Crystal record: VPdAl2 (P4/mmm)

This crystal was modelled from VPtAl2 (P4/mmm) by replacing Pt by Pd.

r2SCAN: meta-GGA DFT (our DFT code), gave the structure
HSE06: hybrid DFT (our DFT code), relaxed for itself

Computing times, on virtual CPUs of a shared AMD EPYC server
Method | k-points | One run
r2SCAN (our DFT code) | 9×9×10 | 26 s on 1 CPU
r2SCAN+SOC (our DFT code) | 9×9×10 | 47 s on 1 CPU
HSE06 (our DFT code) | 7×7×8 | 31 s on 2 CPUs
HISS (our DFT code) | 7×7×8 | 36 s on 2 CPUs
RPA@r2SCAN (VASP) | n/a | not given
PBEsol+DMFT (w2dynamics) | 16×14×14 | not given
One run is the wall time to compute the 4-atom cell from scratch, at fixed geometry with those k-points, plus any analysis of its bands, orbitals and charges, which differs between methods. The RPA's time for a cell covers about twenty starts of its program, on the primitive cell and several k-meshes, which count as one run. DMFT's k-points and times are for primitive cells, which can have fewer atoms, and one run covers its bands and all the iterations of its loop.

Bulk VPdAl2 was computed without spin, since parallel spins gain little or nothing in it. At its relaxed geometry under PBEsol, an antiparallel start keeps its moments and ends about 10 meV per magnetic atom lower, which may be the k-mesh's error, so whether it is magnetic is left open. The plasma energy is the unscreened one, from the bands' slopes on the Fermi surface, which was sampled on a fine grid of its own, and not on the k-mesh. It is not the plasmon's energy, which is shifted by transitions between bands. Among metals that have been measured, Drude fits to optical data mostly come within 10% of such values for simple and noble metals. They are up to about 40% lower for transition metals and their compounds, and lower still for strongly correlated ones. The mean over directions is a root mean square. The resistivity is only the part that phonons cause in a perfect, ordered crystal, by the Boltzmann equation with harmonic phonons and no thermal expansion. In tests, half of 74 compounds measured 1.1 to 2 times r2SCAN's value, or 1.2 to 2.1 times PBEsol's, in part from their defects. A quarter measured more, carbides often several times as much, and a few about a third less than was computed. The mean over directions is the inverse of the mean conductivity, and is near a polycrystal's value. HSE06 tends to make a metal's bands too wide and its moments too large, so a GGA is often nearer to measurement.

Method | Formation energy (eV/atom) | Volume per atom (Å³) | Resistivity from phonons at 300 K (mean over directions), in μΩ cm | Drude plasma energy (mean over directions), in eV
r2SCAN | −0.508 | 14.17 | 14.8 | 4.25
HSE06 | −0.576 | 14.10 | n/a | n/a

It has no band gap in r2SCAN, and the states at the Fermi level are mainly V d. It has none in HSE06 or HISS either. VdW-DF2 in the program VASP disagrees on the volume per atom, giving 15.17 Å³. Dynamical mean-field theory (PBEsol+DMFT in w2dynamics; U = 4.9 eV and J = 0.64 eV on V d) describes the paramagnet at 600 K. Such results depend on U and J. The paramagnet is a metal whose quasiparticles are damped, so its mass enhancement is rough. It has a mass enhancement of 2.2 and unscreened d moments of up to 1.2 μB.

At 0 K, r2SCAN finds no imaginary vibration in a supercell of 144 atoms, though the hybrid HISS in our DFT code finds it unstable against strain. The RPA's numerical error is about 5 meV per atom in a crystal with a clear gap and 15 in one without, or at times three times that, so it doesn't resolve smaller differences. In RPA@r2SCAN (VASP), at the r2SCAN geometry, this crystal's formation energy from the elements is −0.517 eV/atom.

The crystal is tetragonal, P4/mmm (No. 123), with a = 4.016 Å, c = 3.515 Å. Its sites are Al 2e (0, 1/2, 1/2); V 1a (0, 0, 0); Pd 1c (1/2, 1/2, 0).